Mn7Ni (I4/mmm)

Mn7Ni was derived from V7Ni (I4/mmm) by replacing V by Ta, then replacing Ta by Mn.

VASP relaxed the cell in r2SCAN, with PBE PAW potentials (Mn_pv, Ni), a 500 eV cutoff, Gaussian smearing of 0.1 eV. A copy was also relaxed with PBEsol (VASP) and the machine-learned potential MACE-MPA-0.

Computing times, on virtual CPUs of a shared Intel Xeon server
Method | k-points | One run
r2SCAN (VASP) | 8×8×8 | not given
r2SCAN (GPAW) | 8×8×8 | 9.3 min on 8 CPUs
PBEsol (VASP) | 8×8×8 | not given
MACE-MPA-0 | n/a | under 1 s on 1 CPU
One run is the wall time to compute the 8-atom cell from scratch, at fixed geometry with those k-points, plus any analysis of its bands, orbitals and charges, which differs between methods.

The cell's proportions changed by 37% as it relaxed. The properties listed below are for a state without spin. A further run found that under PBEsol a magnetic state lies lower, so the missing moment comes from the set-up and isn't that functional's prediction. Bulk Mn7Ni was computed without spin, since parallel spins gain little or nothing in it. At its relaxed geometry under PBEsol, an antiparallel start keeps its moments and ends about 20 meV per magnetic atom lower, so the moment, gap and stability given are not the ground state's. The formation energy's elemental references include antiferromagnetic fcc Mn. The density of states is a broadened average over interpolated bands, and can be 20% or more from the value at the Fermi level itself.

Method | Formation energy (eV/atom) | Volume per atom (Å³) | Bulk modulus (GPa) | Density of states at E_F (states/eV per atom)
r2SCAN | 0.474 | 10.42 | n/a | 1.25
PBEsol | −0.001 | 10.31 | n/a | 1.37
MACE-MPA-0 | −0.030 | 11.29 | 125 | n/a

It has no band gap in r2SCAN, and the states at the Fermi level are mainly Mn d.

At 0 K, MACE-MPA-0 finds no imaginary vibration in a supercell of 32 atoms. In r2SCAN it is unstable against its elements, as long as it has no moment.

The crystal is tetragonal (I4/mmm). Its primitive cell in POSCAR format:
Mn7Ni
1.0
0 -3.4964 0
-3.4964 0 0
1.7482 -1.7482 -6.8167
Mn Ni
7 1
Direct
0 0 0
0.2507 0.7493 0.4986
0.7493 0.2507 0.5014
0.6255 0.8745 0.749
0.3745 0.1255 0.251
0.1255 0.3745 0.749
0.8745 0.6255 0.251
0.5 0.5 0